Relaxed structures: Sc2S

In Sc2S, every Sc atom was replaced by Y or Lu. Each began in the structure of Sc2S, and the atoms and the lattice relaxed within its symmetry.

Sc2S (P4/nmm), relaxed in SG4 (VASP):
{"group": "P4/nmm", "origin": 2, "cell": {"a": 3.6, "c": 9.287}, "sites": [["S", "2c", 0.25, 0.25, 0.6323], ["Sc", "2c", 0.25, 0.25, 0.3616], ["Sc", "2c", 0.25, 0.25, 0.902]]}

Sc2S (P4/nmm), relaxed in LDA (VASP):
{"group": "P4/nmm", "origin": 2, "cell": {"a": 3.566, "c": 9.186}, "sites": [["S", "2c", 0.25, 0.25, 0.6346], ["Sc", "2c", 0.25, 0.25, 0.3629], ["Sc", "2c", 0.25, 0.25, 0.9046]]}

Y2S (P4/nmm), relaxed in r2SCAN (our DFT code):
{"group": "P4/nmm", "origin": 2, "cell": {"a": 3.916, "c": 10.098}, "sites": [["S", "2c", 0.25, 0.25, 0.6261], ["Y", "2c", 0.25, 0.25, 0.3571], ["Y", "2c", 0.25, 0.25, 0.8978]]}

Y2S (P4/nmm), relaxed in PBEsol (our DFT code):
{"group": "P4/nmm", "origin": 2, "cell": {"a": 3.844, "c": 10.133}, "sites": [["S", "2c", 0.25, 0.25, 0.6282], ["Y", "2c", 0.25, 0.25, 0.3645], ["Y", "2c", 0.25, 0.25, 0.8949]]}

Y2S (P4/nmm), relaxed in SG4 (VASP):
{"group": "P4/nmm", "origin": 2, "cell": {"a": 3.84, "c": 10.158}, "sites": [["S", "2c", 0.25, 0.25, 0.6277], ["Y", "2c", 0.25, 0.25, 0.3653], ["Y", "2c", 0.25, 0.25, 0.8935]]}

Y2S (P4/nmm), relaxed in LDA (VASP):
{"group": "P4/nmm", "origin": 2, "cell": {"a": 3.813, "c": 10.029}, "sites": [["S", "2c", 0.25, 0.25, 0.6289], ["Y", "2c", 0.25, 0.25, 0.3642], ["Y", "2c", 0.25, 0.25, 0.8962]]}

Y2S (P4/nmm), relaxed in LAK (VASP):
{"group": "P4/nmm", "origin": 2, "cell": {"a": 3.978, "c": 10.073}, "sites": [["S", "2c", 0.25, 0.25, 0.6241], ["Y", "2c", 0.25, 0.25, 0.3496], ["Y", "2c", 0.25, 0.25, 0.9]]}

Lu2S (P4/nmm), relaxed in PBEsol (our DFT code):
{"group": "P4/nmm", "origin": 2, "cell": {"a": 3.745, "c": 9.602}, "sites": [["Lu", "2c", 0.25, 0.25, 0.3533], ["Lu", "2c", 0.25, 0.25, 0.9008], ["S", "2c", 0.25, 0.25, 0.6248]]}

Lu2S (P4/nmm), relaxed in SG4 (VASP):
{"group": "P4/nmm", "origin": 2, "cell": {"a": 3.75, "c": 9.645}, "sites": [["Lu", "2c", 0.25, 0.25, 0.3534], ["Lu", "2c", 0.25, 0.25, 0.8993], ["S", "2c", 0.25, 0.25, 0.6239]]}

Lu2S (P4/nmm), relaxed in LDA (VASP):
{"group": "P4/nmm", "origin": 2, "cell": {"a": 3.713, "c": 9.485}, "sites": [["Lu", "2c", 0.25, 0.25, 0.3531], ["Lu", "2c", 0.25, 0.25, 0.9029], ["S", "2c", 0.25, 0.25, 0.6261]]}

Lu2S (P4/nmm), relaxed in LAK (VASP):
{"group": "P4/nmm", "origin": 2, "cell": {"a": 3.87, "c": 9.471}, "sites": [["Lu", "2c", 0.25, 0.25, 0.3319], ["Lu", "2c", 0.25, 0.25, 0.9083], ["S", "2c", 0.25, 0.25, 0.6213]]}

Y2S (P4/nmm), held on the lattice of Sc2S, relaxed in r2SCAN (our DFT code):
{"group": "P4/nmm", "origin": 2, "cell": {"a": 3.662, "c": 9.177}, "sites": [["S", "2c", 0.25, 0.25, 0.6263], ["Y", "2c", 0.25, 0.25, 0.341], ["Y", "2c", 0.25, 0.25, 0.9124]]}

Y2S (P4/nmm), held on the lattice of Sc2S, relaxed in PBEsol (our DFT code):
{"group": "P4/nmm", "origin": 2, "cell": {"a": 3.597, "c": 9.279}, "sites": [["S", "2c", 0.25, 0.25, 0.6249], ["Y", "2c", 0.25, 0.25, 0.3463], ["Y", "2c", 0.25, 0.25, 0.9052]]}

Y2S (P4/nmm), held on the lattice of Sc2S, relaxed in SG4 (VASP):
{"group": "P4/nmm", "origin": 2, "cell": {"a": 3.6, "c": 9.286}, "sites": [["S", "2c", 0.25, 0.25, 0.6245], ["Y", "2c", 0.25, 0.25, 0.347], ["Y", "2c", 0.25, 0.25, 0.9041]]}

Y2S (P4/nmm), held on the lattice of Sc2S, relaxed in LDA (VASP):
{"group": "P4/nmm", "origin": 2, "cell": {"a": 3.566, "c": 9.185}, "sites": [["S", "2c", 0.25, 0.25, 0.6248], ["Y", "2c", 0.25, 0.25, 0.3443], ["Y", "2c", 0.25, 0.25, 0.9071]]}

Y2S (P4/nmm), held on the lattice of Sc2S, relaxed in LAK (VASP):
{"group": "P4/nmm", "origin": 2, "cell": {"a": 3.725, "c": 9.072}, "sites": [["S", "2c", 0.25, 0.25, 0.6247], ["Y", "2c", 0.25, 0.25, 0.3345], ["Y", "2c", 0.25, 0.25, 0.9149]]}
